Relaxed structures: KI

Biaxial strain was applied to KI in the (110) plane. Positive strain is tensile. The atoms and the rest of the lattice relaxed, so that the only stress is the imposed one.

KI (Pm-3m), relaxed in PBEsol (VASP):
{"group": "Pm-3m", "cell": {"a": 4.232}, "sites": [["I", "1b", 0.5, 0.5, 0.5], ["K", "1a", 0, 0, 0]]}

KI (Pm-3m), relaxed in LDA (CP2K):
{"group": "Pm-3m", "cell": {"a": 4.139}, "sites": [["I", "1b", 0.5, 0.5, 0.5], ["K", "1a", 0, 0, 0]]}

KI (Pm-3m), +0.8% biaxial strain in the (110) plane, relaxed in PBEsol (VASP):
{"group": "Cmmm", "cell": {"a": 5.944, "b": 6.032, "c": 4.265}, "sites": [["I", "2c", 0, 0.5, 0.5], ["K", "2a", 0, 0, 0]]}

KI (Pm-3m), +0.8% biaxial strain in the (110) plane, relaxed in LDA (CP2K):
{"group": "Cmmm", "cell": {"a": 5.814, "b": 5.901, "c": 4.173}, "sites": [["I", "2c", 0, 0.5, 0.5], ["K", "2a", 0, 0, 0]]}

KI (Pm-3m), +1.6% biaxial strain in the (110) plane, relaxed in PBEsol (VASP):
{"group": "Cmmm", "cell": {"a": 5.904, "b": 6.08, "c": 4.299}, "sites": [["I", "2c", 0, 0.5, 0.5], ["K", "2a", 0, 0, 0]]}

KI (Pm-3m), +1.6% biaxial strain in the (110) plane, relaxed in LDA (CP2K):
{"group": "Cmmm", "cell": {"a": 5.775, "b": 5.948, "c": 4.206}, "sites": [["I", "2c", 0, 0.5, 0.5], ["K", "2a", 0, 0, 0]]}

KI (Pm-3m), +2.4% biaxial strain in the (110) plane, relaxed in PBEsol (VASP):
{"group": "Cmmm", "cell": {"a": 5.864, "b": 6.128, "c": 4.333}, "sites": [["I", "2c", 0, 0.5, 0.5], ["K", "2a", 0, 0, 0]]}

KI (Pm-3m), +2.4% biaxial strain in the (110) plane, relaxed in PBE (Quantum ESPRESSO):
{"group": "Cmmm", "cell": {"a": 6.005, "b": 6.286, "c": 4.445}, "sites": [["I", "2c", 0, 0.5, 0.5], ["K", "2a", 0, 0, 0]]}

KI (Pm-3m), +2.4% biaxial strain in the (110) plane, relaxed in LDA (CP2K):
{"group": "Cmmm", "cell": {"a": 5.735, "b": 5.995, "c": 4.239}, "sites": [["I", "2c", 0, 0.5, 0.5], ["K", "2a", 0, 0, 0]]}

KI (Pm-3m), +2.4% biaxial strain in the (110) plane, other dimensions held, relaxed in PBEsol (VASP):
{"group": "Cmmm", "cell": {"a": 5.984, "b": 6.128, "c": 4.333}, "sites": [["I", "2c", 0, 0.5, 0.5], ["K", "2a", 0, 0, 0]]}

KI (Pm-3m), +2.4% biaxial strain in the (110) plane, other dimensions held, relaxed in LDA (CP2K):
{"group": "Cmmm", "cell": {"a": 5.854, "b": 5.995, "c": 4.239}, "sites": [["I", "2c", 0, 0.5, 0.5], ["K", "2a", 0, 0, 0]]}
